Relaxed structures: HfTiO4

In HfTiO4, every Ti atom was replaced by Zr or Sn. Each began in the structure of HfTiO4, and the atoms and the lattice relaxed within its symmetry.

HfTiO4 (P2/c), relaxed in r2SCAN (VASP):
{"group": "P2/c", "cell": {"a": 4.879, "b": 5.157, "c": 5.007, "beta": 96.91}, "sites": [["Hf", "2e", 0, 0.2357, 0.25], ["O", "4g", 0.2366, 0.0762, 0.5887], ["O", "4g", 0.2541, 0.4348, 0.9971], ["Ti", "2f", 0.5, 0.3034, 0.75]]}

HfTiO4 (P2/c), relaxed in PBEsol (GPAW):
{"group": "P2/c", "cell": {"a": 4.894, "b": 5.095, "c": 5.035, "beta": 97.64}, "sites": [["Hf", "2e", 0, 0.2379, 0.25], ["O", "4g", 0.2382, 0.0684, 0.5946], ["O", "4g", 0.2513, 0.4438, 0.9844], ["Ti", "2f", 0.5, 0.3031, 0.75]]}

HfSnO4 (P2/c), relaxed in r2SCAN (VASP):
{"group": "P2/c", "cell": {"a": 4.815, "b": 5.74, "c": 5.232, "beta": 90.92}, "sites": [["Hf", "2e", 0, 0.1713, 0.25], ["O", "4g", 0.2265, 0.1085, 0.5817], ["O", "4g", 0.2723, 0.3908, 0.0769], ["Sn", "2f", 0.5, 0.3335, 0.75]]}

HfSnO4 (P2/c), held on the lattice of HfTiO4, relaxed in r2SCAN (VASP):
{"group": "P2/c", "cell": {"a": 4.879, "b": 5.155, "c": 5.007, "beta": 96.89}, "sites": [["Hf", "2e", 0, 0.2308, 0.25], ["O", "4g", 0.2363, 0.054, 0.5624], ["O", "4g", 0.2449, 0.4421, 0.0009], ["Sn", "2f", 0.5, 0.2953, 0.75]]}

HfSnO4 (P2/c), held on the lattice of HfTiO4, relaxed in PBEsol (GPAW):
{"group": "P2/c", "cell": {"a": 4.894, "b": 5.095, "c": 5.035, "beta": 97.65}, "sites": [["Hf", "2e", 0, 0.2319, 0.25], ["O", "4g", 0.2389, 0.0453, 0.5657], ["O", "4g", 0.2416, 0.4498, 0.9872], ["Sn", "2f", 0.5, 0.2943, 0.75]]}
